Relaxed structures: C8H6Se2

Hydrostatic pressure was applied to C8H6Se2. The atoms and the lattice relaxed at each pressure.

C8H6Se2 (P21/c), relaxed in r2SCAN+D3(BJ) (our DFT code):
{"group": "P2_1/c", "cell": {"a": 9.357, "b": 5.73, "c": 7.843, "beta": 113.72}, "sites": [["C", "4e", 0.0794, 0.5163, 0.0643], ["C", "4e", 0.1424, 0.6927, 0.1913], ["C", "4e", 0.3053, 0.6786, 0.2978], ["C", "4e", 0.3772, 0.0087, 0.7591], ["H", "4e", 0.0717, 0.6664, 0.7077], ["H", "4e", 0.3676, 0.6929, 0.9027], ["H", "4e", 0.4986, 0.0576, 0.8234], ["Se", "4e", 0.2366, 0.1958, 0.574]]}

C8H6Se2 (P21/c), relaxed in PBEsol+D3(BJ) (VASP):
{"group": "P2_1/c", "cell": {"a": 9.276, "b": 5.535, "c": 7.566, "beta": 112.98}, "sites": [["C", "4e", 0.0797, 0.5159, 0.0652], ["C", "4e", 0.1439, 0.6993, 0.1959], ["C", "4e", 0.3076, 0.6836, 0.3023], ["C", "4e", 0.3786, 0.0119, 0.7594], ["H", "4e", 0.0726, 0.6527, 0.7145], ["H", "4e", 0.3713, 0.6822, 0.9113], ["H", "4e", 0.4985, 0.5655, 0.6767], ["Se", "4e", 0.236, 0.2054, 0.5704]]}

C8H6Se2 (P21/c), relaxed in HSE06+D3(BJ) (our DFT code):
{"group": "P2_1/c", "cell": {"a": 9.351, "b": 5.7, "c": 7.825, "beta": 113.51}, "sites": [["C", "4e", 0.0794, 0.516, 0.0644], ["C", "4e", 0.1414, 0.6929, 0.1906], ["C", "4e", 0.3041, 0.6787, 0.2972], ["C", "4e", 0.3753, 0.0093, 0.7583], ["H", "4e", 0.0708, 0.6654, 0.707], ["H", "4e", 0.3659, 0.6922, 0.9021], ["H", "4e", 0.4965, 0.0585, 0.8226], ["Se", "4e", 0.2355, 0.1964, 0.5741]]}

C8H6Se2 (P21/c), at 1.5 GPa, relaxed in r2SCAN+D3(BJ) (our DFT code):
{"group": "P2_1/c", "cell": {"a": 9.179, "b": 5.515, "c": 7.518, "beta": 113.08}, "sites": [["C", "4e", 0.0803, 0.5168, 0.0655], ["C", "4e", 0.1445, 0.7028, 0.1939], ["C", "4e", 0.3096, 0.6883, 0.3016], ["C", "4e", 0.3816, 0.0084, 0.7619], ["H", "4e", 0.0729, 0.6492, 0.7094], ["H", "4e", 0.3734, 0.6767, 0.9081], ["H", "4e", 0.4956, 0.5601, 0.6727], ["Se", "4e", 0.2384, 0.2054, 0.5745]]}

C8H6Se2 (P21/c), at 1.5 GPa, relaxed in rVV10 (our DFT code):
{"group": "P2_1/c", "cell": {"a": 9.302, "b": 5.476, "c": 7.559, "beta": 113.31}, "sites": [["C", "4e", 0.08, 0.5157, 0.0651], ["C", "4e", 0.1459, 0.701, 0.196], ["C", "4e", 0.3104, 0.6854, 0.3021], ["C", "4e", 0.3814, 0.0121, 0.7597], ["H", "4e", 0.0759, 0.6495, 0.7147], ["H", "4e", 0.3745, 0.679, 0.91], ["H", "4e", 0.4963, 0.5647, 0.6765], ["Se", "4e", 0.237, 0.2114, 0.569]]}

C8H6Se2 (P21/c), at 1.5 GPa, relaxed in PBEsol+D3(BJ) (VASP):
{"group": "P2_1/c", "cell": {"a": 9.159, "b": 5.332, "c": 7.332, "beta": 112.99}, "sites": [["C", "4e", 0.0808, 0.5156, 0.0663], ["C", "4e", 0.147, 0.7066, 0.1998], ["C", "4e", 0.3129, 0.6899, 0.3064], ["C", "4e", 0.3831, 0.014, 0.7607], ["H", "4e", 0.0753, 0.6393, 0.7192], ["H", "4e", 0.379, 0.6707, 0.9176], ["H", "4e", 0.4926, 0.5701, 0.6754], ["Se", "4e", 0.2371, 0.2149, 0.5683]]}

C8H6Se2 (P21/c), at 1.5 GPa, relaxed in HSE06+D3(BJ) (our DFT code):
{"group": "P2_1/c", "cell": {"a": 9.177, "b": 5.47, "c": 7.5, "beta": 113.02}, "sites": [["C", "4e", 0.0806, 0.5163, 0.0657], ["C", "4e", 0.144, 0.7026, 0.1943], ["C", "4e", 0.3091, 0.6877, 0.302], ["C", "4e", 0.3802, 0.0098, 0.7611], ["H", "4e", 0.0726, 0.6485, 0.7106], ["H", "4e", 0.3727, 0.6768, 0.9091], ["H", "4e", 0.497, 0.5619, 0.6738], ["Se", "4e", 0.2374, 0.2065, 0.5737]]}

C8H6Se2 (P21/c), at 3 GPa, relaxed in r2SCAN+D3(BJ) (our DFT code):
{"group": "P2_1/c", "cell": {"a": 9.098, "b": 5.382, "c": 7.332, "beta": 112.93}, "sites": [["C", "4e", 0.081, 0.5167, 0.0662], ["C", "4e", 0.1462, 0.7077, 0.1966], ["C", "4e", 0.3126, 0.6925, 0.3044], ["C", "4e", 0.3841, 0.0095, 0.7625], ["H", "4e", 0.0744, 0.6403, 0.7125], ["H", "4e", 0.3779, 0.669, 0.9126], ["H", "4e", 0.4924, 0.563, 0.6722], ["Se", "4e", 0.2388, 0.2114, 0.5728]]}

C8H6Se2 (P21/c), at 3 GPa, relaxed in PBEsol+D3(BJ) (VASP):
{"group": "P2_1/c", "cell": {"a": 9.044, "b": 5.226, "c": 7.173, "beta": 112.67}, "sites": [["C", "4e", 0.0814, 0.5158, 0.0672], ["C", "4e", 0.1478, 0.712, 0.2014], ["C", "4e", 0.3152, 0.6952, 0.3089], ["C", "4e", 0.3859, 0.0136, 0.7626], ["H", "4e", 0.0749, 0.6304, 0.7198], ["H", "4e", 0.3823, 0.6619, 0.9212], ["H", "4e", 0.4887, 0.571, 0.6727], ["Se", "4e", 0.2387, 0.2201, 0.5688]]}

C8H6Se2 (P21/c), at 3 GPa, relaxed in HSE06+D3(BJ) (our DFT code):
{"group": "P2_1/c", "cell": {"a": 9.09, "b": 5.338, "c": 7.308, "beta": 112.9}, "sites": [["C", "4e", 0.0813, 0.5162, 0.0665], ["C", "4e", 0.1459, 0.7077, 0.1971], ["C", "4e", 0.3125, 0.6923, 0.305], ["C", "4e", 0.3831, 0.0107, 0.7619], ["H", "4e", 0.0742, 0.6394, 0.7138], ["H", "4e", 0.3776, 0.6687, 0.9137], ["H", "4e", 0.4933, 0.5646, 0.6728], ["Se", "4e", 0.238, 0.2126, 0.5723]]}

C8H6Se2 (P21/c), at 6 GPa, relaxed in r2SCAN+D3(BJ) (our DFT code):
{"group": "P2_1/c", "cell": {"a": 8.963, "b": 5.206, "c": 7.116, "beta": 112.74}, "sites": [["C", "4e", 0.0818, 0.5166, 0.0674], ["C", "4e", 0.1478, 0.7147, 0.2002], ["C", "4e", 0.3163, 0.6991, 0.3085], ["C", "4e", 0.3876, 0.01, 0.7642], ["H", "4e", 0.0747, 0.6282, 0.7155], ["H", "4e", 0.3834, 0.6579, 0.9186], ["H", "4e", 0.4875, 0.5657, 0.67], ["Se", "4e", 0.2402, 0.2188, 0.5715]]}

C8H6Se2 (P21/c), at 6 GPa, relaxed in rVV10 (our DFT code):
{"group": "P2_1/c", "cell": {"a": 9.055, "b": 5.196, "c": 7.178, "beta": 112.83}, "sites": [["C", "4e", 0.0814, 0.5159, 0.0672], ["C", "4e", 0.1483, 0.7135, 0.201], ["C", "4e", 0.3163, 0.6975, 0.3086], ["C", "4e", 0.3875, 0.0121, 0.7634], ["H", "4e", 0.0761, 0.6284, 0.7184], ["H", "4e", 0.3831, 0.6588, 0.9192], ["H", "4e", 0.488, 0.5683, 0.6716], ["Se", "4e", 0.2396, 0.2237, 0.5685]]}

C8H6Se2 (P21/c), at 6 GPa, relaxed in PBEsol+D3(BJ) (VASP):
{"group": "P2_1/c", "cell": {"a": 8.887, "b": 5.075, "c": 6.99, "beta": 112.39}, "sites": [["C", "4e", 0.0822, 0.5163, 0.0683], ["C", "4e", 0.1486, 0.7198, 0.2039], ["C", "4e", 0.3182, 0.7031, 0.3127], ["C", "4e", 0.3896, 0.0126, 0.7657], ["H", "4e", 0.0737, 0.6177, 0.7204], ["H", "4e", 0.3866, 0.6492, 0.9262], ["H", "4e", 0.4835, 0.5723, 0.6683], ["Se", "4e", 0.241, 0.2267, 0.5696]]}

C8H6Se2 (P21/c), at 6 GPa, relaxed in HSE06+D3(BJ) (our DFT code):
{"group": "P2_1/c", "cell": {"a": 8.943, "b": 5.166, "c": 7.082, "beta": 112.66}, "sites": [["C", "4e", 0.0822, 0.5162, 0.0678], ["C", "4e", 0.1475, 0.7149, 0.2006], ["C", "4e", 0.3163, 0.6992, 0.3092], ["C", "4e", 0.387, 0.0108, 0.7639], ["H", "4e", 0.0744, 0.6272, 0.7168], ["H", "4e", 0.3832, 0.6571, 0.9199], ["H", "4e", 0.4879, 0.5668, 0.6704], ["Se", "4e", 0.2398, 0.22, 0.5712]]}
